Crystal record: TbMn6Ge6 (P6/mmm)

The starting structure is Materials Project mp-22012.

VASP relaxed the atoms and the lattice in PBE, with PBE PAW potentials (Mn_pv, Ge_d, Tb_3), a 520 eV cutoff, Gaussian smearing of 0.1 eV and 6×6×2 k-points along the computed cell's own vectors. The spins are collinear and spin–orbit coupling is left out, so no moment has an orbital part. An atom's moment is the part within a sphere round it, so the atoms' moments needn't add up to the cell's. In a test, such moments on V to Ni lay typically 0.2 to 0.4 μB from measured ordered moments. In a test, a search of spin orders like the one below ended with antiparallel spins for three in four known antiferromagnets, and with parallel ones for seven in eight ferromagnets.

Computing times, on virtual CPUs of a shared Intel Xeon server
Method | k-points | Work | Runs | Total CPU time
PBE (VASP) | 6×6×2 | 1 cell of 26 atoms, relaxed | 7 | 6.7 h
A total includes any relaxation, mostly from another method's geometry, and further runs for band edges, spin states, other properties or references, whose cells and meshes can differ.

The 4f electrons of Tb are frozen in the core, as in Tb³⁺, so no computed moment includes theirs. By Hund's rules the free ion has 9 μB, from spin and orbit together, and a crystal's field can lower that. The PBE formation energy is against the pure elements, each relaxed by the same method, and has no fitted corrections. In a test on known compounds, such values lay typically 0.05 eV per atom from measured enthalpies, and over 0.18 in one case of ten. It doesn't show whether the crystal is stable against other compounds.

The crystal is hexagonal (P6/mmm). Its 26-atom cell in extended XYZ format, in Å:
26
Lattice="5.1921 0 0 -2.5961 4.4965 0 0 0 16.2698" pbc="T T T"
Mn 2.596 0 2.04
Mn 1.298 2.248 2.04
Mn -1.298 2.248 2.04
Mn 2.596 0 6.094
Mn 1.298 2.248 6.094
Mn -1.298 2.248 6.094
Mn 2.596 0 10.175
Mn 1.298 2.248 10.175
Mn -1.298 2.248 10.175
Mn 2.596 0 14.229
Mn 1.298 2.248 14.229
Mn -1.298 2.248 14.229
Ge 0 0 5.33
Ge 0 2.998 0
Ge 2.596 1.499 0
Ge 0 2.998 4.067
Ge 2.596 1.499 4.067
Ge 0 0 2.805
Ge 0 0 13.465
Ge 0 2.998 8.135
Ge 2.596 1.499 8.135
Ge 0 2.998 12.202
Ge 2.596 1.499 12.202
Ge 0 0 10.94
Tb 0 0 0
Tb 0 0 8.135

Spin moments in μB, without the 4f electrons of Tb, in the same order of atoms:
PBE: 2.11 2.11 2.11 2.11 2.11 2.11 −2.11 −2.11 −2.11 −2.11 −2.11 −2.11 −0.10 0.00 0.00 −0.11 −0.11 −0.10 0.10 0.00 0.00 0.11 0.11 0.10 0.00 0.00

Property | Method and value
Net spin moment of the 26-atom cell, without the 4f electrons of Tb | PBE gives 0.00 μB
Formation energy | PBE gives −0.306 eV/atom
Volume | PBE gives 14.61 Å³ per atom

In PBE the state given has antiparallel spins that cancel, and no gap or one of under 0.1 eV. Its spins started with sizes of 4 μB on Mn. The cell was doubled to hold this order. The crystal was first relaxed from a start with parallel spins, and two other patterns of signs were then tried at that geometry. The lower lay 4 meV per atom of Mn below the first state, so it was relaxed in its turn and is the one given. The first had parallel spins, with a net moment of 23.17 μB for this cell. So small a difference leaves the true order open. The relaxation kept the symmetry of the atoms and their starting spins. Any distortions of under 0.02 Å were then averaged out.

The measured lattice constant a is 5.232 Å (quoted by Mazet, 2000), while PBE gives 5.192 Å. The measured lattice constant c is 8.169 Å (quoted by Mazet, 2000), while PBE gives 8.135 Å. The measured ordered moment of Mn is 1.84 μB at 2 K (Venturini et al., 2010; one of 2 reports; it includes the orbital moment). The measured ordered moment of Tb is 8.43 μB at 2 K (Venturini et al., 2010; it includes the orbital moment).